Relaxed structures: YCo2Ga2

In YCo2Ga2, one Y atom in 5 was replaced by Lu or Ta. All runs used one cell of 25 atoms, in which the atoms and the lattice relaxed.

YCo2Ga2 (I4/mmm), relaxed in r2SCAN+rVV10:
{"group": "I4/mmm", "cell": {"a": 4.029, "c": 9.676}, "sites": [["Co", "4d", 0, 0.5, 0.25], ["Ga", "4e", 0, 0, 0.3676], ["Y", "2a", 0, 0, 0]]}

YCo2Ga2 (I4/mmm), relaxed in HSE06:
{"group": "I4/mmm", "cell": {"a": 4.106, "c": 9.45}, "sites": [["Co", "4d", 0, 0.5, 0.25], ["Ga", "4e", 0, 0, 0.3621], ["Y", "2a", 0, 0, 0]]}

Lu substituting for Y in YCo2Ga2 (I4/mmm), 1 in 5, relaxed in r2SCAN:
{"group": "I4/m", "cell": {"a": 9.012, "c": 9.708}, "sites": [["Co", "4d", 0, 0.5, 0.25], ["Co", "16i", 0.0994, 0.1994, 0.2492], ["Ga", "4e", 0, 0, 0.3679], ["Ga", "16i", 0.1006, 0.7002, 0.1321], ["Lu", "2a", 0, 0, 0], ["Y", "8h", 0.1, 0.6995, 0.5]]}

Lu substituting for Y in YCo2Ga2 (I4/mmm), 1 in 5, relaxed in PBEsol:
{"group": "I4/m", "cell": {"a": 8.921, "c": 9.724}, "sites": [["Co", "4d", 0, 0.5, 0.25], ["Co", "16i", 0.0993, 0.1994, 0.2491], ["Ga", "4e", 0, 0, 0.3703], ["Ga", "16i", 0.1007, 0.7001, 0.1299], ["Lu", "2a", 0, 0, 0], ["Y", "8h", 0.1, 0.6995, 0.5]]}

Lu substituting for Y in YCo2Ga2 (I4/mmm), 1 in 5, relaxed in r2SCAN+rVV10:
{"group": "I4/m", "cell": {"a": 8.987, "c": 9.657}, "sites": [["Co", "4d", 0, 0.5, 0.25], ["Co", "16i", 0.0994, 0.1994, 0.2492], ["Ga", "4e", 0, 0, 0.3681], ["Ga", "16i", 0.1006, 0.7002, 0.1319], ["Lu", "2a", 0, 0, 0], ["Y", "8h", 0.1, 0.6996, 0.5]]}

Lu substituting for Y in YCo2Ga2 (I4/mmm), 1 in 5, relaxed in HSE06:
{"group": "I4/m", "cell": {"a": 9.167, "c": 9.433}, "sites": [["Co", "4d", 0, 0.5, 0.25], ["Co", "16i", 0.0993, 0.1994, 0.2489], ["Ga", "4e", 0, 0, 0.3623], ["Ga", "16i", 0.1008, 0.6997, 0.1375], ["Lu", "2a", 0, 0, 0], ["Y", "8h", 0.0999, 0.6996, 0.5]]}

Ta substituting for Y in YCo2Ga2 (I4/mmm), 1 in 5, relaxed in r2SCAN:
{"group": "I4/m", "cell": {"a": 8.91, "c": 9.666}, "sites": [["Co", "4d", 0, 0.5, 0.25], ["Co", "16i", 0.0992, 0.199, 0.2488], ["Ga", "4e", 0, 0, 0.3703], ["Ga", "16i", 0.0998, 0.7031, 0.1289], ["Ta", "2a", 0, 0, 0], ["Y", "8h", 0.1, 0.7005, 0.5]]}

Ta substituting for Y in YCo2Ga2 (I4/mmm), 1 in 5, relaxed in PBEsol:
{"group": "I4/m", "cell": {"a": 8.813, "c": 9.713}, "sites": [["Co", "4d", 0, 0.5, 0.25], ["Co", "16i", 0.1, 0.1995, 0.2501], ["Ga", "4e", 0, 0, 0.3724], ["Ga", "16i", 0.0988, 0.7041, 0.1268], ["Ta", "2a", 0, 0, 0], ["Y", "8h", 0.0996, 0.7004, 0.5]]}

Ta substituting for Y in YCo2Ga2 (I4/mmm), 1 in 5, relaxed in r2SCAN+rVV10:
{"group": "I4/m", "cell": {"a": 8.884, "c": 9.623}, "sites": [["Co", "4d", 0, 0.5, 0.25], ["Co", "16i", 0.0991, 0.199, 0.2487], ["Ga", "4e", 0, 0, 0.3705], ["Ga", "16i", 0.0999, 0.703, 0.1287], ["Ta", "2a", 0, 0, 0], ["Y", "8h", 0.1, 0.7005, 0.5]]}

Ta substituting for Y in YCo2Ga2 (I4/mmm), 1 in 5, relaxed in HSE06:
{"group": "I4/m", "cell": {"a": 9.043, "c": 9.405}, "sites": [["Co", "4d", 0, 0.5, 0.25], ["Co", "16i", 0.098, 0.1982, 0.2476], ["Ga", "4e", 0, 0, 0.3664], ["Ga", "16i", 0.1013, 0.702, 0.134], ["Ta", "2a", 0, 0, 0], ["Y", "8h", 0.1003, 0.7006, 0.5]]}
